Relaxed structures: Pd3Al

One point defect at a time was put into Pd3Al: Al vacancy; C interstitial. The perfect cell has 32 atoms. Its lattice was held, and the atoms relaxed.

A neutral Al vacancy in Pd3Al (I4/mcm), 32-atom cell, relaxed in r2SCAN:
{"group": "I-4m2", "cell": {"a": 7.595, "c": 16.144}, "sites": [["Al", "2a", 0, 0, 0], ["Al", "2b", 0, 0, 0.5], ["Al", "2c", 0, 0.5, 0.25], ["Al", "4e", 0, 0, 0.2487], ["Al", "4f", 0, 0.5, 0.5042], ["Pd", "8g", 0.2472, 0.2472, 0.5], ["Pd", "8h", 0.2455, 0.2545, 0.25], ["Pd", "8i", 0, 0.1929, 0.3744], ["Pd", "8i", 0, 0.1958, 0.8759], ["Pd", "8i", 0, 0.306, 0.1228], ["Pd", "8i", 0, 0.3087, 0.6295]]}

A neutral Al vacancy in Pd3Al (I4/mcm), 32-atom cell, relaxed in PBEsol:
{"group": "I-4m2", "cell": {"a": 7.548, "c": 16.054}, "sites": [["Al", "2a", 0, 0, 0], ["Al", "2b", 0, 0, 0.5], ["Al", "2c", 0, 0.5, 0.25], ["Al", "4e", 0, 0, 0.2487], ["Al", "4f", 0, 0.5, 0.5034], ["Pd", "8g", 0.2475, 0.2475, 0.5], ["Pd", "8h", 0.2477, 0.2523, 0.25], ["Pd", "8i", 0, 0.1957, 0.3742], ["Pd", "8i", 0, 0.1985, 0.8759], ["Pd", "8i", 0, 0.303, 0.1235], ["Pd", "8i", 0, 0.3066, 0.6294]]}

A neutral C interstitial in Pd3Al (I4/mcm), 32-atom cell, relaxed in r2SCAN:
{"group": "I4/m", "cell": {"a": 7.595, "c": 16.144}, "sites": [["Al", "16i", 0.2427, 0.2431, 0.3674], ["C", "2a", 0, 0, 0], ["Pd", "4e", 0, 0, 0.1251], ["Pd", "4e", 0, 0, 0.3756], ["Pd", "8g", 0, 0.5, 0.1237], ["Pd", "8h", 0.0606, 0.2486, 0.5], ["Pd", "8h", 0.0647, 0.2559, 0], ["Pd", "16i", 0.0257, 0.7496, 0.2487]]}

A neutral C interstitial in Pd3Al (I4/mcm), 32-atom cell, relaxed in PBEsol:
{"group": "I4/m", "cell": {"a": 7.548, "c": 16.054}, "sites": [["Al", "16i", 0.2436, 0.7562, 0.366], ["C", "2a", 0, 0, 0], ["Pd", "4e", 0, 0, 0.1249], ["Pd", "4e", 0, 0, 0.3759], ["Pd", "8g", 0, 0.5, 0.1235], ["Pd", "8h", 0.0613, 0.2483, 0.5], ["Pd", "8h", 0.0644, 0.2564, 0], ["Pd", "16i", 0.0089, 0.7496, 0.2489]]}
